Relaxed structures: Ni3Au2AgSn2

In Ni3Au2AgSn2, every Sn atom was replaced by Ga, Sb or Bi. Each began in the structure of Ni3Au2AgSn2, and the atoms and the lattice relaxed within its symmetry.

Ni3Au2AgSn2 (Amm2), unstable to distortion according to a learned potential, relaxed in PBEsol (VASP):
{"group": "Amm2", "cell": {"a": 4.323, "b": 5.832, "c": 9.856}, "sites": [["Ag", "2a", 0, 0, 0.8414], ["Au", "4d", 0, 0.2368, 0.0803], ["Ni", "2b", 0.5, 0, 0.1751], ["Ni", "4e", 0.5, 0.2307, 0.4111], ["Sn", "2a", 0, 0, 0.3351], ["Sn", "2b", 0.5, 0, 0.6657]]}

Ni3Au2AgGa2 (Amm2), unstable to distortion according to a learned potential, relaxed in PBEsol (VASP):
{"group": "Amm2", "cell": {"a": 4.231, "b": 5.527, "c": 9.477}, "sites": [["Ag", "2a", 0, 0, 0.8368], ["Au", "4d", 0, 0.2467, 0.083], ["Ga", "2a", 0, 0, 0.3341], ["Ga", "2b", 0.5, 0, 0.6668], ["Ni", "2b", 0.5, 0, 0.177], ["Ni", "4e", 0.5, 0.2297, 0.4097]]}

Ni3Au2AgSb2 (Amm2), unstable to distortion according to a learned potential, relaxed in PBEsol (VASP):
{"group": "Amm2", "cell": {"a": 4.113, "b": 6.333, "c": 9.953}, "sites": [["Ag", "2a", 0, 0, 0.8406], ["Au", "4d", 0, 0.2196, 0.0795], ["Ni", "2b", 0.5, 0, 0.1812], ["Ni", "4e", 0.5, 0.2097, 0.4146], ["Sb", "2a", 0, 0, 0.3374], ["Sb", "2b", 0.5, 0, 0.6525]]}

Ni3Au2AgBi2 (Amm2), unstable to distortion according to a learned potential, relaxed in PBEsol (VASP):
{"group": "Amm2", "cell": {"a": 4.215, "b": 6.385, "c": 10.179}, "sites": [["Ag", "2a", 0, 0, 0.8455], ["Au", "4d", 0, 0.2152, 0.0776], ["Bi", "2a", 0, 0, 0.3403], ["Bi", "2b", 0.5, 0, 0.6576], ["Ni", "2b", 0.5, 0, 0.1714], ["Ni", "4e", 0.5, 0.2361, 0.415]]}

Ni3Au2AgBi2 (Amm2), held on the lattice of Ni3Au2AgSn2, relaxed in r2SCAN (VASP):
{"group": "Amm2", "cell": {"a": 4.31, "b": 6.003, "c": 9.879}, "sites": [["Ag", "2a", 0, 0, 0.8433], ["Au", "4d", 0, 0.2258, 0.0789], ["Bi", "2a", 0, 0, 0.3379], ["Bi", "2b", 0.5, 0, 0.6634], ["Ni", "2b", 0.5, 0, 0.1692], ["Ni", "4e", 0.5, 0.2437, 0.4143]]}

Ni3Au2AgBi2 (Amm2), held on the lattice of Ni3Au2AgSn2, relaxed in PBEsol (VASP):
{"group": "Amm2", "cell": {"a": 4.323, "b": 5.832, "c": 9.855}, "sites": [["Ag", "2a", 0, 0, 0.8437], ["Au", "4d", 0, 0.231, 0.0782], ["Bi", "2a", 0, 0, 0.3354], ["Bi", "2b", 0.5, 0, 0.6669], ["Ni", "2b", 0.5, 0, 0.1649], ["Ni", "4e", 0.5, 0.2485, 0.4163]]}
